Relaxed structures: Ta2Nb3C2N3

In Ta2Nb3C2N3, every Ta atom was replaced by Ti, Mo or Ru. Each began in the structure of Ta2Nb3C2N3, and the atoms and the lattice relaxed within its symmetry.

Ta2Nb3C2N3 (Amm2), relaxed in PBE (VASP):
{"group": "Amm2", "cell": {"a": 2.876, "b": 2.999, "c": 25.915}, "sites": [["C", "2a", 0, 0, 0.1326], ["C", "2a", 0, 0, 0.9328], ["N", "2a", 0, 0, 0.3326], ["N", "2a", 0, 0, 0.5336], ["N", "2a", 0, 0, 0.7349], ["Nb", "2b", 0.5, 0, 0.2671], ["Nb", "2b", 0.5, 0, 0.6669], ["Nb", "2b", 0.5, 0, 0.8663], ["Ta", "2b", 0.5, 0, 0.0674], ["Ta", "2b", 0.5, 0, 0.4658]]}

Ta2Nb3C2N3 (Amm2), relaxed in LAK (VASP):
{"group": "Amm2", "cell": {"a": 2.905, "b": 3.031, "c": 26.192}, "sites": [["C", "2a", 0, 0, 0.1313], ["C", "2a", 0, 0, 0.9343], ["N", "2a", 0, 0, 0.3329], ["N", "2a", 0, 0, 0.5335], ["N", "2a", 0, 0, 0.7346], ["Nb", "2b", 0.5, 0, 0.2672], ["Nb", "2b", 0.5, 0, 0.666], ["Nb", "2b", 0.5, 0, 0.867], ["Ta", "2b", 0.5, 0, 0.0674], ["Ta", "2b", 0.5, 0, 0.4658]]}

Ru2Nb3C2N3 (Amm2), unstable to distortion according to a learned potential, relaxed in LAK (VASP):
{"group": "Amm2", "cell": {"a": 2.877, "b": 2.967, "c": 25.838}, "sites": [["C", "2a", 0, 0, 0.1298], ["C", "2a", 0, 0, 0.9356], ["N", "2a", 0, 0, 0.3346], ["N", "2a", 0, 0, 0.5342], ["N", "2a", 0, 0, 0.7323], ["Nb", "2b", 0.5, 0, 0.2667], ["Nb", "2b", 0.5, 0, 0.6637], ["Nb", "2b", 0.5, 0, 0.869], ["Ru", "2b", 0.5, 0, 0.0686], ["Ru", "2b", 0.5, 0, 0.4655]]}

Ru2Nb3C2N3 (Amm2), held on the lattice of Ta2Nb3C2N3, relaxed in PBE (VASP):
{"group": "Amm2", "cell": {"a": 2.876, "b": 2.999, "c": 25.916}, "sites": [["C", "2a", 0, 0, 0.1308], ["C", "2a", 0, 0, 0.9347], ["N", "2a", 0, 0, 0.3342], ["N", "2a", 0, 0, 0.5343], ["N", "2a", 0, 0, 0.7327], ["Nb", "2b", 0.5, 0, 0.2667], ["Nb", "2b", 0.5, 0, 0.6642], ["Nb", "2b", 0.5, 0, 0.8683], ["Ru", "2b", 0.5, 0, 0.0693], ["Ru", "2b", 0.5, 0, 0.4649]]}
